Relaxed structures: Sr5Se4Te

In Sr5Se4Te, a fraction x of the Se atoms was replaced by S. Every composition used one cell of 10 atoms with 4 of these sites, and the atoms and the lattice relaxed.

Sr5Se4Te (I4/m), relaxed in BEEF-vdW (VASP):
{"group": "I4/m", "cell": {"a": 10.164, "c": 6.446}, "sites": [["Se", "8h", 0.1023, 0.699, 0], ["Sr", "2a", 0, 0, 0], ["Sr", "8h", 0.105, 0.6907, 0.5], ["Te", "2b", 0, 0, 0.5]]}

Sr5Se3STe (Cm), relaxed in PBEsol (our DFT code):
{"group": "Cm", "cell": {"a": 13.917, "b": 6.258, "c": 9.851, "beta": 134.92}, "sites": [["S", "2a", 0.1022, 0, 0.4033], ["Se", "2a", 0.198, 0.5, 0.8007], ["Se", "2a", 0.301, 0, 0.1968], ["Se", "2a", 0.397, 0.5, 0.5974], ["Sr", "2a", 0.0025, 0, 0.0082], ["Sr", "2a", 0.1045, 0.5, 0.414], ["Sr", "2a", 0.1888, 0, 0.7879], ["Sr", "2a", 0.3152, 0.5, 0.208], ["Sr", "2a", 0.3888, 0, 0.5819], ["Te", "2a", 0.0021, 0.5, 0.0017]]}

Sr5Se3STe (Cm), relaxed in BEEF-vdW (VASP):
{"group": "Cm", "cell": {"a": 14.242, "b": 6.405, "c": 10.083, "beta": 134.92}, "sites": [["S", "2a", 0.1018, 0, 0.4031], ["Se", "2a", 0.1981, 0.5, 0.8001], ["Se", "2a", 0.3015, 0, 0.198], ["Se", "2a", 0.3971, 0.5, 0.597], ["Sr", "2a", 0.0029, 0, 0.0088], ["Sr", "2a", 0.1048, 0.5, 0.4143], ["Sr", "2a", 0.1885, 0, 0.7877], ["Sr", "2a", 0.3153, 0.5, 0.2076], ["Sr", "2a", 0.3881, 0, 0.5818], ["Te", "2a", 0.0019, 0.5, 0.0017]]}

Sr5Se2S2Te (Cm), relaxed in PBEsol (our DFT code):
{"group": "Cm", "cell": {"a": 13.821, "b": 6.22, "c": 9.779, "beta": 134.94}, "sites": [["S", "2a", 0.1983, 0.5, 0.8015], ["S", "2a", 0.3982, 0.5, 0.5963], ["Se", "2a", 0.1046, 0, 0.4042], ["Se", "2a", 0.3008, 0, 0.1978], ["Sr", "2a", 0.1136, 0.5, 0.4258], ["Sr", "2a", 0.1847, 0, 0.7916], ["Sr", "2a", 0.3087, 0.5, 0.203], ["Sr", "2a", 0.4012, 0, 0.5899], ["Sr", "2a", 0.4919, 0.5, 0.9892], ["Te", "2a", 0.4983, 0, 0.0008]]}

Sr5Se2S2Te (Cm), relaxed in BEEF-vdW (VASP):
{"group": "Cm", "cell": {"a": 14.134, "b": 6.363, "c": 10.002, "beta": 134.93}, "sites": [["S", "2a", 0.1978, 0.5, 0.8004], ["S", "2a", 0.3988, 0.5, 0.5971], ["Se", "2a", 0.1043, 0, 0.4046], ["Se", "2a", 0.3009, 0, 0.1983], ["Sr", "2a", 0.1145, 0.5, 0.4264], ["Sr", "2a", 0.1844, 0, 0.7919], ["Sr", "2a", 0.3085, 0.5, 0.2024], ["Sr", "2a", 0.4012, 0, 0.5896], ["Sr", "2a", 0.4913, 0.5, 0.9888], ["Te", "2a", 0.4982, 0, 0.0003]]}

Sr5SeS3Te (Cm), relaxed in PBEsol (our DFT code):
{"group": "Cm", "cell": {"a": 13.706, "b": 6.18, "c": 9.708, "beta": 134.9}, "sites": [["S", "2a", 0.1993, 0.5, 0.5951], ["S", "2a", 0.3011, 0, 0.4037], ["S", "2a", 0.3969, 0.5, 0.1996], ["Se", "2a", 0.1046, 0, 0.8036], ["Sr", "2a", 0.1085, 0.5, 0.7945], ["Sr", "2a", 0.1876, 0, 0.5742], ["Sr", "2a", 0.3088, 0.5, 0.4142], ["Sr", "2a", 0.3983, 0, 0.2154], ["Sr", "2a", 0.4971, 0.5, 0.0022], ["Te", "2a", 0.4978, 0, 0.9975]]}

Sr5SeS3Te (Cm), relaxed in BEEF-vdW (VASP):
{"group": "Cm", "cell": {"a": 14.008, "b": 6.318, "c": 9.922, "beta": 134.88}, "sites": [["S", "2a", 0.1986, 0.5, 0.5948], ["S", "2a", 0.3012, 0, 0.4034], ["S", "2a", 0.3978, 0.5, 0.2005], ["Se", "2a", 0.1041, 0, 0.8026], ["Sr", "2a", 0.1092, 0.5, 0.7952], ["Sr", "2a", 0.1877, 0, 0.5735], ["Sr", "2a", 0.3087, 0.5, 0.4144], ["Sr", "2a", 0.398, 0, 0.2156], ["Sr", "2a", 0.4967, 0.5, 0.002], ["Te", "2a", 0.498, 0, 0.9978]]}

Sr5S4Te (I4/m), relaxed in PBEsol (our DFT code):
{"group": "I4/m", "cell": {"a": 9.637, "c": 6.138}, "sites": [["S", "8h", 0.1039, 0.6983, 0], ["Sr", "2a", 0, 0, 0], ["Sr", "8h", 0.1082, 0.6858, 0.5], ["Te", "2b", 0, 0, 0.5]]}

Sr5S4Te (I4/m), relaxed in BEEF-vdW (VASP):
{"group": "I4/m", "cell": {"a": 9.844, "c": 6.271}, "sites": [["S", "8h", 0.1034, 0.698, 0], ["Sr", "2a", 0, 0, 0], ["Sr", "8h", 0.1088, 0.6857, 0.5], ["Te", "2b", 0, 0, 0.5]]}
